Relaxed structures: NaBrF2

Hydrostatic pressure was applied to NaBrF2. The atoms and the lattice relaxed at each pressure.

NaBrF2 (P63/mmc), at 4 GPa, relaxed in r2SCAN:
{"group": "P6_3/mmc", "cell": {"a": 3.589, "c": 11.662}, "sites": [["Br", "2c", "1/3", "2/3", 0.25], ["F", "4f", "1/3", "2/3", 0.0806], ["Na", "2a", 0, 0, 0]]}

NaBrF2 (P63/mmc), at 4 GPa, relaxed in PBEsol:
{"group": "P6_3/mmc", "cell": {"a": 3.583, "c": 11.699}, "sites": [["Br", "2c", "1/3", "2/3", 0.25], ["F", "4f", "1/3", "2/3", 0.0814], ["Na", "2a", 0, 0, 0]]}

NaBrF2 (P63/mmc), at 4 GPa, relaxed in HSE06:
{"group": "P6_3/mmc", "cell": {"a": 3.603, "c": 11.745}, "sites": [["Br", "2c", "1/3", "2/3", 0.25], ["F", "4f", "1/3", "2/3", 0.0832], ["Na", "2a", 0, 0, 0]]}

NaBrF2 (P63/mmc), at 8 GPa, relaxed in r2SCAN:
{"group": "P6_3/mmc", "cell": {"a": 3.478, "c": 11.586}, "sites": [["Br", "2c", "1/3", "2/3", 0.25], ["F", "4f", "1/3", "2/3", 0.0806], ["Na", "2a", 0, 0, 0]]}

NaBrF2 (P63/mmc), at 8 GPa, relaxed in PBEsol:
{"group": "P6_3/mmc", "cell": {"a": 3.464, "c": 11.631}, "sites": [["Br", "2c", "1/3", "2/3", 0.25], ["F", "4f", "1/3", "2/3", 0.0816], ["Na", "2a", 0, 0, 0]]}

NaBrF2 (P63/mmc), at 8 GPa, relaxed in HSE06:
{"group": "P6_3/mmc", "cell": {"a": 3.484, "c": 11.662}, "sites": [["Br", "2c", "1/3", "2/3", 0.25], ["F", "4f", "1/3", "2/3", 0.0831], ["Na", "2a", 0, 0, 0]]}

NaBrF2 (P63/mmc), at 12 GPa, relaxed in r2SCAN:
{"group": "P6_3/mmc", "cell": {"a": 3.395, "c": 11.53}, "sites": [["Br", "2c", "1/3", "2/3", 0.25], ["F", "4f", "1/3", "2/3", 0.0809], ["Na", "2a", 0, 0, 0]]}

NaBrF2 (P63/mmc), at 12 GPa, relaxed in PBEsol:
{"group": "P6_3/mmc", "cell": {"a": 3.377, "c": 11.58}, "sites": [["Br", "2c", "1/3", "2/3", 0.25], ["F", "4f", "1/3", "2/3", 0.0819], ["Na", "2a", 0, 0, 0]]}

NaBrF2 (P63/mmc), at 12 GPa, relaxed in HSE06:
{"group": "P6_3/mmc", "cell": {"a": 3.396, "c": 11.602}, "sites": [["Br", "2c", "1/3", "2/3", 0.25], ["F", "4f", "1/3", "2/3", 0.0832], ["Na", "2a", 0, 0, 0]]}

NaBrF2 (P63/mmc), at 16 GPa, relaxed in r2SCAN:
{"group": "P6_3/mmc", "cell": {"a": 3.329, "c": 11.488}, "sites": [["Br", "2c", "1/3", "2/3", 0.25], ["F", "4f", "1/3", "2/3", 0.0812], ["Na", "2a", 0, 0, 0]]}

NaBrF2 (P63/mmc), at 16 GPa, relaxed in PBEsol:
{"group": "P6_3/mmc", "cell": {"a": 3.308, "c": 11.541}, "sites": [["Br", "2c", "1/3", "2/3", 0.25], ["F", "4f", "1/3", "2/3", 0.0822], ["Na", "2a", 0, 0, 0]]}

NaBrF2 (P63/mmc), at 16 GPa, relaxed in HSE06:
{"group": "P6_3/mmc", "cell": {"a": 3.327, "c": 11.555}, "sites": [["Br", "2c", "1/3", "2/3", 0.25], ["F", "4f", "1/3", "2/3", 0.0834], ["Na", "2a", 0, 0, 0]]}
